Relaxed structures: La2CoNi

Films of La2CoNi with (11-20) faces were cut to different thicknesses. Each has the bulk's composition, and bare surfaces. The in-plane lattice was held at the bulk's, and all atoms relaxed.

La2CoNi (R3m), relaxed in PBE (Quantum ESPRESSO):
{"group": "R3m", "cell": {"a": 4.036, "c": 22.11}, "sites": [["Co", "3a", 0, 0, 0.8334], ["La", "3a", 0, 0, 0.4143], ["La", "3a", 0, 0, 0.5858], ["Ni", "3a", 0, 0, 0.1665]]}

The (11-20) surface of La2CoNi (R3m), 4.0 Å film, relaxed in PBE (Quantum ESPRESSO) (doubtful: the cell's symmetry or starting geometry may have kept it from a lower structure):
8
Lattice="7.7285 0.0007 0 -2.1087 6.6656 0 0 0 15.0166" pbc="T T F"
Ni 2.318 2.622 6.335
La 0.296 5.679 6.441
La 5.842 0.421 6.745
Co 3.837 1.278 7.478
Co 2.783 4.611 7.538
La 4.788 3.754 8.271
La 1.351 2.346 8.576
Ni 1.264 5.955 8.682

The (11-20) surface of La2CoNi (R3m), 6.0 Å film, relaxed in PBE (Quantum ESPRESSO) (doubtful: the cell's symmetry or starting geometry may have kept it from a lower structure):
12
Lattice="7.7285 0.0007 0 -2.1087 6.6656 0 0 0 17.0333" pbc="T T F"
La 0.254 5.844 6.346
Co 2.105 4.615 6.372
La 5.575 0.61 6.57
Ni 2.993 2.321 6.561
Co 3.882 1.236 8.517
La 1.126 2.599 8.517
La 4.512 3.891 8.517
Ni 2.345 5.492 8.517
La 5.575 0.61 10.464
Ni 2.993 2.321 10.473
Co 2.105 4.615 10.661
La 0.254 5.844 10.688

The (11-20) surface of La2CoNi (R3m), 8.1 Å film, relaxed in PBE (Quantum ESPRESSO) (doubtful: the cell's symmetry or starting geometry may have kept it from a lower structure):
16
Lattice="7.7285 0.0007 0 -2.1087 6.6656 0 0 0 19.0499" pbc="T T F"
La 5.677 0.827 6.368
La 0.164 5.998 6.504
Ni 3.043 2.378 7.045
Co 2.017 4.82 7.071
Co 4.291 0.458 8.044
La 0.826 2.838 8.52
La 4.46 4.148 8.49
Ni 3.055 1.865 9.538
Ni 2.001 5.198 9.512
La -0.229 6.17 10.53
La 5.515 0.815 10.56
Co 3.237 3.791 11.006
Co 3.072 1.488 11.979
Ni 1.988 5.711 12.005
La 1.218 2.665 12.546
La 4.623 4.16 12.682
